Relaxed structures: InBi4Se7

Biaxial strain was applied to InBi4Se7 in the (0001) plane. Positive strain is tensile. Indices refer to the conventional cell of the ordered crystal (P-3m1). The atoms and the rest of the lattice relaxed, so that the only stress is the imposed one.

InBi4Se7 (P-3m1), relaxed in rVV10:
{"group": "P-3m1", "cell": {"a": 4.249, "c": 22.594}, "sites": [["Bi", "2d", "1/3", "2/3", 0.1626], ["Bi", "2d", "1/3", "2/3", 0.4137], ["In", "1a", 0, 0, 0], ["Se", "1b", 0, 0, 0.5], ["Se", "2c", 0, 0, 0.2313], ["Se", "2d", "1/3", "2/3", 0.6561], ["Se", "2d", "1/3", "2/3", 0.9262]]}

InBi4Se7 (P-3m1), -2% biaxial strain in the (0001) plane, relaxed in r2SCAN+D3(BJ):
{"group": "P-3m1", "cell": {"a": 4.066, "c": 23.34}, "sites": [["Bi", "2d", "1/3", "2/3", 0.1581], ["Bi", "2d", "1/3", "2/3", 0.4159], ["In", "1a", 0, 0, 0], ["Se", "1b", 0, 0, 0.5], ["Se", "2c", 0, 0, 0.2261], ["Se", "2d", "1/3", "2/3", 0.6523], ["Se", "2d", "1/3", "2/3", 0.9283]]}

InBi4Se7 (P-3m1), -2% biaxial strain in the (0001) plane, relaxed in rVV10:
{"group": "P-3m1", "cell": {"a": 4.164, "c": 23.159}, "sites": [["Bi", "2d", "1/3", "2/3", 0.1621], ["Bi", "2d", "1/3", "2/3", 0.4142], ["In", "1a", 0, 0, 0], ["Se", "1b", 0, 0, 0.5], ["Se", "2c", 0, 0, 0.2317], ["Se", "2d", "1/3", "2/3", 0.6557], ["Se", "2d", "1/3", "2/3", 0.9255]]}

InBi4Se7 (P-3m1), -2% biaxial strain in the (0001) plane, relaxed in r2SCAN+rVV10:
{"group": "P-3m1", "cell": {"a": 4.068, "c": 23.345}, "sites": [["Bi", "2d", "1/3", "2/3", 0.1582], ["Bi", "2d", "1/3", "2/3", 0.4158], ["In", "1a", 0, 0, 0], ["Se", "1b", 0, 0, 0.5], ["Se", "2c", 0, 0, 0.2263], ["Se", "2d", "1/3", "2/3", 0.6525], ["Se", "2d", "1/3", "2/3", 0.9282]]}

InBi4Se7 (P-3m1), -1% biaxial strain in the (0001) plane, relaxed in r2SCAN+D3(BJ):
{"group": "P-3m1", "cell": {"a": 4.107, "c": 23.088}, "sites": [["Bi", "2d", "1/3", "2/3", 0.1583], ["Bi", "2d", "1/3", "2/3", 0.4157], ["In", "1a", 0, 0, 0], ["Se", "1b", 0, 0, 0.5], ["Se", "2c", 0, 0, 0.2258], ["Se", "2d", "1/3", "2/3", 0.6523], ["Se", "2d", "1/3", "2/3", 0.9284]]}

InBi4Se7 (P-3m1), -1% biaxial strain in the (0001) plane, relaxed in rVV10:
{"group": "P-3m1", "cell": {"a": 4.207, "c": 22.878}, "sites": [["Bi", "2d", "1/3", "2/3", 0.1624], ["Bi", "2d", "1/3", "2/3", 0.414], ["In", "1a", 0, 0, 0], ["Se", "1b", 0, 0, 0.5], ["Se", "2c", 0, 0, 0.2315], ["Se", "2d", "1/3", "2/3", 0.6559], ["Se", "2d", "1/3", "2/3", 0.9259]]}

InBi4Se7 (P-3m1), -1% biaxial strain in the (0001) plane, relaxed in r2SCAN+rVV10:
{"group": "P-3m1", "cell": {"a": 4.11, "c": 23.089}, "sites": [["Bi", "2d", "1/3", "2/3", 0.1584], ["Bi", "2d", "1/3", "2/3", 0.4157], ["In", "1a", 0, 0, 0], ["Se", "1b", 0, 0, 0.5], ["Se", "2c", 0, 0, 0.226], ["Se", "2d", "1/3", "2/3", 0.6525], ["Se", "2d", "1/3", "2/3", 0.9284]]}

InBi4Se7 (P-3m1), +1% biaxial strain in the (0001) plane, relaxed in r2SCAN+D3(BJ):
{"group": "P-3m1", "cell": {"a": 4.19, "c": 22.533}, "sites": [["Bi", "2d", "1/3", "2/3", 0.1587], ["Bi", "2d", "1/3", "2/3", 0.4153], ["In", "1a", 0, 0, 0], ["Se", "1b", 0, 0, 0.5], ["Se", "2c", 0, 0, 0.2249], ["Se", "2d", "1/3", "2/3", 0.6524], ["Se", "2d", "1/3", "2/3", 0.9294]]}

InBi4Se7 (P-3m1), +1% biaxial strain in the (0001) plane, relaxed in rVV10:
{"group": "P-3m1", "cell": {"a": 4.292, "c": 22.31}, "sites": [["Bi", "2d", "1/3", "2/3", 0.1628], ["Bi", "2d", "1/3", "2/3", 0.4134], ["In", "1a", 0, 0, 0], ["Se", "1b", 0, 0, 0.5], ["Se", "2c", 0, 0, 0.2311], ["Se", "2d", "1/3", "2/3", 0.6563], ["Se", "2d", "1/3", "2/3", 0.9264]]}

InBi4Se7 (P-3m1), +1% biaxial strain in the (0001) plane, relaxed in r2SCAN+rVV10:
{"group": "P-3m1", "cell": {"a": 4.193, "c": 22.522}, "sites": [["Bi", "2d", "1/3", "2/3", 0.1588], ["Bi", "2d", "1/3", "2/3", 0.4152], ["In", "1a", 0, 0, 0], ["Se", "1b", 0, 0, 0.5], ["Se", "2c", 0, 0, 0.2253], ["Se", "2d", "1/3", "2/3", 0.6527], ["Se", "2d", "1/3", "2/3", 0.9293]]}

InBi4Se7 (P-3m1), +2% biaxial strain in the (0001) plane, relaxed in r2SCAN+D3(BJ):
{"group": "P-3m1", "cell": {"a": 4.232, "c": 22.247}, "sites": [["Bi", "2d", "1/3", "2/3", 0.1588], ["Bi", "2d", "1/3", "2/3", 0.415], ["In", "1a", 0, 0, 0], ["Se", "1b", 0, 0, 0.5], ["Se", "2c", 0, 0, 0.2247], ["Se", "2d", "1/3", "2/3", 0.6526], ["Se", "2d", "1/3", "2/3", 0.9296]]}

InBi4Se7 (P-3m1), +2% biaxial strain in the (0001) plane, relaxed in rVV10:
{"group": "P-3m1", "cell": {"a": 4.334, "c": 22.027}, "sites": [["Bi", "2d", "1/3", "2/3", 0.163], ["Bi", "2d", "1/3", "2/3", 0.4131], ["In", "1a", 0, 0, 0], ["Se", "1b", 0, 0, 0.5], ["Se", "2c", 0, 0, 0.231], ["Se", "2d", "1/3", "2/3", 0.6565], ["Se", "2d", "1/3", "2/3", 0.9265]]}

InBi4Se7 (P-3m1), +2% biaxial strain in the (0001) plane, relaxed in r2SCAN+rVV10:
{"group": "P-3m1", "cell": {"a": 4.234, "c": 22.231}, "sites": [["Bi", "2d", "1/3", "2/3", 0.159], ["Bi", "2d", "1/3", "2/3", 0.4149], ["In", "1a", 0, 0, 0], ["Se", "1b", 0, 0, 0.5], ["Se", "2c", 0, 0, 0.2251], ["Se", "2d", "1/3", "2/3", 0.6529], ["Se", "2d", "1/3", "2/3", 0.9295]]}

InBi4Se7 (P-3m1), +2% biaxial strain in the (0001) plane, other dimensions held, relaxed in r2SCAN+D3(BJ):
{"group": "P-3m1", "cell": {"a": 4.232, "c": 22.809}, "sites": [["Bi", "2d", "1/3", "2/3", 0.1565], ["Bi", "2d", "1/3", "2/3", 0.4164], ["In", "1a", 0, 0, 0], ["Se", "1b", 0, 0, 0.5], ["Se", "2c", 0, 0, 0.221], ["Se", "2d", "1/3", "2/3", 0.6498], ["Se", "2d", "1/3", "2/3", 0.9306]]}

InBi4Se7 (P-3m1), +2% biaxial strain in the (0001) plane, other dimensions held, relaxed in rVV10:
{"group": "P-3m1", "cell": {"a": 4.334, "c": 22.594}, "sites": [["Bi", "2d", "1/3", "2/3", 0.1613], ["Bi", "2d", "1/3", "2/3", 0.4143], ["In", "1a", 0, 0, 0], ["Se", "1b", 0, 0, 0.5], ["Se", "2c", 0, 0, 0.228], ["Se", "2d", "1/3", "2/3", 0.6539], ["Se", "2d", "1/3", "2/3", 0.9273]]}

InBi4Se7 (P-3m1), +2% biaxial strain in the (0001) plane, other dimensions held, relaxed in r2SCAN+rVV10:
{"group": "P-3m1", "cell": {"a": 4.234, "c": 22.809}, "sites": [["Bi", "2d", "1/3", "2/3", 0.1565], ["Bi", "2d", "1/3", "2/3", 0.4164], ["In", "1a", 0, 0, 0], ["Se", "1b", 0, 0, 0.5], ["Se", "2c", 0, 0, 0.2213], ["Se", "2d", "1/3", "2/3", 0.65], ["Se", "2d", "1/3", "2/3", 0.9305]]}
